Relaxed structures: Fe3Co3Ni2

Hydrostatic pressure was applied to Fe3Co3Ni2. The atoms and the lattice relaxed at each pressure.

Fe3Co3Ni2 (Pmmm), at 2 GPa, spin-polarized, relaxed in PBEsol (VASP):
{"group": "Pmmm", "cell": {"a": 3.432, "b": 3.485, "c": 7.066}, "sites": [["Co", "1b", 0.5, 0, 0], ["Co", "1e", 0, 0.5, 0], ["Co", "1g", 0, 0.5, 0.5], ["Fe", "1d", 0.5, 0, 0.5], ["Fe", "2t", 0.5, 0.5, 0.2451], ["Ni", "2q", 0, 0, 0.2469]]}

Fe3Co3Ni2 (Pmmm), at 4 GPa, spin-polarized, relaxed in PBEsol (VASP):
{"group": "Pmmm", "cell": {"a": 3.425, "b": 3.474, "c": 7.041}, "sites": [["Co", "1b", 0.5, 0, 0], ["Co", "1e", 0, 0.5, 0], ["Co", "1g", 0, 0.5, 0.5], ["Fe", "1d", 0.5, 0, 0.5], ["Fe", "2t", 0.5, 0.5, 0.2454], ["Ni", "2q", 0, 0, 0.247]]}

Fe3Co3Ni2 (Pmmm), at 6 GPa, spin-polarized, relaxed in PBEsol (VASP):
{"group": "Pmmm", "cell": {"a": 3.419, "b": 3.463, "c": 7.015}, "sites": [["Co", "1b", 0.5, 0, 0], ["Co", "1e", 0, 0.5, 0], ["Co", "1g", 0, 0.5, 0.5], ["Fe", "1d", 0.5, 0, 0.5], ["Fe", "2t", 0.5, 0.5, 0.2457], ["Ni", "2q", 0, 0, 0.2471]]}
